Relaxed structures: TiNbWAl9

In TiNbWAl9, every Ti atom was replaced by Zr, Ag or Hf. Each began in the structure of TiNbWAl9, and the atoms and the lattice relaxed within its symmetry.

TiNbWAl9 (Fmm2), relaxed in rev-vdW-DF2 (VASP):
{"group": "Fmm2", "cell": {"a": 5.397, "b": 8.493, "c": 16.188}, "sites": [["Al", "4a", 0, 0, 0.1688], ["Al", "4a", 0, 0, 0.4984], ["Al", "4a", 0, 0, 0.8327], ["Al", "8b", 0.25, 0.25, 0.0838], ["Al", "8b", 0.25, 0.25, 0.2502], ["Al", "8b", 0.25, 0.25, 0.416], ["Nb", "4a", 0, 0, 0.0022], ["Ti", "4a", 0, 0, 0.3327], ["W", "4a", 0, 0, 0.6651]]}

TiNbWAl9 (Fmm2), relaxed in r2SCAN (our DFT code):
{"group": "Fmm2", "cell": {"a": 5.387, "b": 8.455, "c": 16.157}, "sites": [["Al", "4a", 0, 0, 0.1688], ["Al", "4a", 0, 0, 0.4986], ["Al", "4a", 0, 0, 0.8327], ["Al", "8b", 0.25, 0.25, 0.0839], ["Al", "8b", 0.25, 0.25, 0.2502], ["Al", "8b", 0.25, 0.25, 0.416], ["Nb", "4a", 0, 0, 0.0022], ["Ti", "4a", 0, 0, 0.3326], ["W", "4a", 0, 0, 0.6651]]}

TiNbWAl9 (Fmm2), relaxed in HSE06 (our DFT code):
{"group": "Fmm2", "cell": {"a": 5.379, "b": 8.469, "c": 16.137}, "sites": [["Al", "4a", 0, 0, 0.1688], ["Al", "4a", 0, 0, 0.4985], ["Al", "4a", 0, 0, 0.8328], ["Al", "8b", 0.25, 0.25, 0.0838], ["Al", "8b", 0.25, 0.25, 0.2502], ["Al", "8b", 0.25, 0.25, 0.416], ["Nb", "4a", 0, 0, 0.0024], ["Ti", "4a", 0, 0, 0.3325], ["W", "4a", 0, 0, 0.665]]}

TiNbWAl9 (Fmm2), relaxed in HSEsol (our DFT code):
{"group": "Fmm2", "cell": {"a": 5.351, "b": 8.426, "c": 16.052}, "sites": [["Al", "4a", 0, 0, 0.1688], ["Al", "4a", 0, 0, 0.4984], ["Al", "4a", 0, 0, 0.8328], ["Al", "8b", 0.25, 0.25, 0.0838], ["Al", "8b", 0.25, 0.25, 0.2503], ["Al", "8b", 0.25, 0.25, 0.416], ["Nb", "4a", 0, 0, 0.0024], ["Ti", "4a", 0, 0, 0.3325], ["W", "4a", 0, 0, 0.665]]}

ZrNbWAl9 (Fmm2), relaxed in r2SCAN (our DFT code):
{"group": "Fmm2", "cell": {"a": 5.439, "b": 8.578, "c": 16.322}, "sites": [["Al", "4a", 0, 0, 0.1655], ["Al", "4a", 0, 0, 0.5017], ["Al", "4a", 0, 0, 0.8327], ["Al", "8b", 0.25, 0.25, 0.0838], ["Al", "8b", 0.25, 0.25, 0.2485], ["Al", "8b", 0.25, 0.25, 0.4178], ["Nb", "4a", 0, 0, 0.0021], ["W", "4a", 0, 0, 0.6652], ["Zr", "4a", 0, 0, 0.3326]]}

ZrNbWAl9 (Fmm2), relaxed in HSE06 (our DFT code):
{"group": "Fmm2", "cell": {"a": 5.431, "b": 8.592, "c": 16.3}, "sites": [["Al", "4a", 0, 0, 0.1656], ["Al", "4a", 0, 0, 0.5016], ["Al", "4a", 0, 0, 0.8328], ["Al", "8b", 0.25, 0.25, 0.0837], ["Al", "8b", 0.25, 0.25, 0.2486], ["Al", "8b", 0.25, 0.25, 0.4177], ["Nb", "4a", 0, 0, 0.0023], ["W", "4a", 0, 0, 0.6651], ["Zr", "4a", 0, 0, 0.3326]]}

AgNbWAl9 (Fmm2), unstable to distortion according to a learned potential, relaxed in r2SCAN (our DFT code):
{"group": "Fmm2", "cell": {"a": 5.496, "b": 8.343, "c": 16.439}, "sites": [["Ag", "4a", 0, 0, 0.3373], ["Al", "4a", 0, 0, 0.1689], ["Al", "4a", 0, 0, 0.5011], ["Al", "4a", 0, 0, 0.8302], ["Al", "8b", 0.25, 0.25, 0.0837], ["Al", "8b", 0.25, 0.25, 0.2471], ["Al", "8b", 0.25, 0.25, 0.4179], ["Nb", "4a", 0, 0, 0.0012], ["W", "4a", 0, 0, 0.6638]]}

AgNbWAl9 (Fmm2), unstable to distortion according to a learned potential, relaxed in HSE06 (our DFT code):
{"group": "Fmm2", "cell": {"a": 5.496, "b": 8.38, "c": 16.431}, "sites": [["Ag", "4a", 0, 0, 0.3378], ["Al", "4a", 0, 0, 0.1687], ["Al", "4a", 0, 0, 0.5014], ["Al", "4a", 0, 0, 0.8302], ["Al", "8b", 0.25, 0.25, 0.0836], ["Al", "8b", 0.25, 0.25, 0.2469], ["Al", "8b", 0.25, 0.25, 0.4181], ["Nb", "4a", 0, 0, 0.0011], ["W", "4a", 0, 0, 0.6638]]}

HfNbWAl9 (Fmm2), relaxed in rev-vdW-DF2 (VASP):
{"group": "Fmm2", "cell": {"a": 5.445, "b": 8.575, "c": 16.347}, "sites": [["Al", "4a", 0, 0, 0.1656], ["Al", "4a", 0, 0, 0.5016], ["Al", "4a", 0, 0, 0.8327], ["Al", "8b", 0.25, 0.25, 0.0838], ["Al", "8b", 0.25, 0.25, 0.2488], ["Al", "8b", 0.25, 0.25, 0.4174], ["Hf", "4a", 0, 0, 0.3328], ["Nb", "4a", 0, 0, 0.0021], ["W", "4a", 0, 0, 0.665]]}

HfNbWAl9 (Fmm2), relaxed in r2SCAN (our DFT code):
{"group": "Fmm2", "cell": {"a": 5.432, "b": 8.537, "c": 16.306}, "sites": [["Al", "4a", 0, 0, 0.1658], ["Al", "4a", 0, 0, 0.5015], ["Al", "4a", 0, 0, 0.8327], ["Al", "8b", 0.25, 0.25, 0.0839], ["Al", "8b", 0.25, 0.25, 0.2489], ["Al", "8b", 0.25, 0.25, 0.4173], ["Hf", "4a", 0, 0, 0.3327], ["Nb", "4a", 0, 0, 0.0021], ["W", "4a", 0, 0, 0.6651]]}

HfNbWAl9 (Fmm2), relaxed in HSE06 (our DFT code):
{"group": "Fmm2", "cell": {"a": 5.429, "b": 8.558, "c": 16.299}, "sites": [["Al", "4a", 0, 0, 0.1656], ["Al", "4a", 0, 0, 0.5015], ["Al", "4a", 0, 0, 0.8328], ["Al", "8b", 0.25, 0.25, 0.0838], ["Al", "8b", 0.25, 0.25, 0.2489], ["Al", "8b", 0.25, 0.25, 0.4174], ["Hf", "4a", 0, 0, 0.3326], ["Nb", "4a", 0, 0, 0.0024], ["W", "4a", 0, 0, 0.6649]]}

HfNbWAl9 (Fmm2), relaxed in HSEsol (our DFT code):
{"group": "Fmm2", "cell": {"a": 5.399, "b": 8.514, "c": 16.21}, "sites": [["Al", "4a", 0, 0, 0.1657], ["Al", "4a", 0, 0, 0.5014], ["Al", "4a", 0, 0, 0.8328], ["Al", "8b", 0.25, 0.25, 0.0838], ["Al", "8b", 0.25, 0.25, 0.2489], ["Al", "8b", 0.25, 0.25, 0.4173], ["Hf", "4a", 0, 0, 0.3326], ["Nb", "4a", 0, 0, 0.0024], ["W", "4a", 0, 0, 0.6649]]}
